Computed properties of TiWAl (Cmcm)

TiWAl was built from VWAl (Cmcm) by replacing V by Ti.

Method
The geometry is from r2SCAN (500 eV cutoff) under symmetry constraints. Values from the hybrid HSE06 follow a separate relaxation.

Computing times, on virtual CPUs of a shared AMD EPYC server
Method | k-points | One run
r2SCAN | 12×9×12 | 69 s on 1 CPU
r2SCAN+SOC | 12×9×12 | 67 s on 2 CPUs
HSE06 | 10×7×10 | 27 s on 8 CPUs
PBEsol+DMFT (w2dynamics) | 10×8×10 | not given
One run is the wall time to compute the 6-atom cell from scratch, at fixed geometry with those k-points, plus any analysis of its bands, orbitals and charges, which differs between methods. DMFT's k-points and times are for primitive cells, which can have fewer atoms, and one run covers its bands and all the iterations of its loop.

The plasma energy is the unscreened one, from the bands' slopes on the Fermi surface, which was sampled on a fine grid of its own, and not on the k-mesh. It is not the plasmon's energy, which is shifted by transitions between bands. Among metals that have been measured, Drude fits to optical data mostly come within 10% of such values for simple and noble metals. They are up to about 40% lower for transition metals and their compounds, and lower still for strongly correlated ones. The mean over directions is a root mean square. Spin-orbit coupling can matter with W: in tests on metals with 5d elements, it lowered the plasma energy by 5% typically and 17% at most. The resistivity is only the part that phonons cause in a perfect, ordered crystal, by the Boltzmann equation with harmonic phonons and no thermal expansion. In tests, half of 74 compounds measured 1.1 to 2 times r2SCAN's value, or 1.2 to 2.1 times PBEsol's, in part from their defects. A quarter measured more, carbides often several times as much, and a few about a third less than was computed. Spin-orbit coupling is left out, and can matter with W: in tests with Ta, W, Re, Ir and Pt, leaving it out put the resistivity 4 to 36% low. The mean over directions is the inverse of the mean conductivity, and is near a polycrystal's value. HSE06 tends to make a metal's bands too wide and its moments too large, so a GGA is often nearer to measurement.

Structure
The crystal is orthorhombic (Cmcm). Its primitive cell in fractional coordinates:
a, b, c = 3.408, 4.234, 6.726 Å; α, β, γ = 90°, 75.32°, 90°
Al 0.7511 0.75 0.4979
Al 0.2489 0.25 0.5021
Ti 0.0824 0.75 0.8352
Ti 0.9176 0.25 0.1648
W 0.4117 0.75 0.1766
W 0.5883 0.25 0.8234

Properties
Formation energy (eV/atom): r2SCAN gives −0.161, HSE06 gives −0.152
Volume per atom (Å³): r2SCAN gives 15.65, HSE06 gives 15.58
Resistivity from phonons at 300 K (mean over directions), in μΩ cm: r2SCAN gives 34.9
Drude plasma energy (mean over directions), in eV: r2SCAN gives 4.23

It has no band gap in r2SCAN, and the states at the Fermi level are mainly W d and Ti d. It has none in HSE06 either. Dynamical mean-field theory (PBEsol+DMFT in w2dynamics; U = 3.7 eV and J = 0.57 eV on Ti d) describes the paramagnet at 600 K. Such results depend on U and J. The paramagnet is a Fermi liquid. It has a mass enhancement of 1.1 and no large unscreened d moment.

Stability
At 0 K, r2SCAN finds no imaginary vibration in a supercell of 288 atoms.